Relaxed structures: CuZn2GaSe4

One point defect at a time was put into CuZn2GaSe4: Ga-on-Cu antisite; Ga vacancy; Ga interstitial. The perfect cell has 32 atoms. Its lattice was held, and the atoms relaxed.

A neutral Ga-on-Cu antisite in CuZn2GaSe4 (I-42m), 32-atom cell, spin-polarized, relaxed in PBEsol (GPAW):
{"group": "I-4m2", "cell": {"a": 7.939, "c": 22.365}, "sites": [["Cu", "2b", 0, 0, 0.5], ["Cu", "2c", 0, 0.5, 0.25], ["Cu", "2d", 0, 0.5, 0.75], ["Ga", "2a", 0, 0, 0], ["Ga", "4e", 0, 0, 0.2471], ["Ga", "4f", 0, 0.5, 0.5017], ["Se", "8i", 0, 0.2429, 0.5615], ["Se", "8i", 0, 0.251, 0.3091], ["Se", "8i", 0, 0.2569, 0.8123], ["Se", "8i", 0, 0.2651, 0.0684], ["Zn", "16j", 0.242, 0.2465, 0.6276]]}

A neutral Ga vacancy in CuZn2GaSe4 (I-42m), 32-atom cell, relaxed in PBEsol (GPAW):
{"group": "I-4m2", "cell": {"a": 7.939, "c": 22.365}, "sites": [["Cu", "4e", 0, 0, 0.2493], ["Cu", "4f", 0, 0.5, 0.0065], ["Ga", "2b", 0, 0, 0.5], ["Ga", "2c", 0, 0.5, 0.25], ["Ga", "2d", 0, 0.5, 0.75], ["Se", "8i", 0, 0.239, 0.0569], ["Se", "8i", 0, 0.2451, 0.312], ["Se", "8i", 0, 0.2464, 0.8128], ["Se", "8i", 0, 0.2555, 0.561], ["Zn", "16j", 0.2397, 0.252, 0.1218]]}

A neutral Ga interstitial in CuZn2GaSe4 (I-42m), 32-atom cell, relaxed in PBEsol (GPAW):
33
Lattice="5.6136 -5.6136 0 5.6136 5.6136 0 -5.6136 0 11.1827" pbc="T T T"
Se 4.203 -4.288 1.21
Se 1.306 -1.391 1.252
Se 6.938 -1.409 1.285
Se 4.167 1.361 1.345
Zn 5.4 -2.85 2.688
Zn 2.711 -0.048 2.684
Zn 8.378 0.129 2.688
Zn 5.576 2.818 2.684
Se 3.95 -1.495 4.14
Se 7.024 1.578 4.14
Ga 7.103 -1.575 4.194
Se 1.342 1.325 4.167
Se 4.204 4.187 4.167
Ga 5.559 -0.03 5.445
Ga -0.007 -0.078 5.632
Cu 2.753 -2.838 5.65
Cu 2.832 2.696 5.696
Se -1.458 1.373 6.943
Se 1.397 -1.482 7.018
Se 4.203 1.326 6.984
Se 1.401 4.128 7.072
Zn -0.033 -2.865 8.386
Zn -2.788 -0.052 8.381
Zn 2.779 -0.052 8.386
Zn -0.033 2.703 8.381
Se 1.375 -4.283 9.743
Se 4.198 -1.46 9.743
Se -1.388 -1.426 9.785
Se 1.341 1.303 9.785
Cu 5.58 -0.051 11.032
Ga 2.761 -2.846 11.12
Ga 2.735 2.793 11.095
Cu -0.075 -0.01 11.162
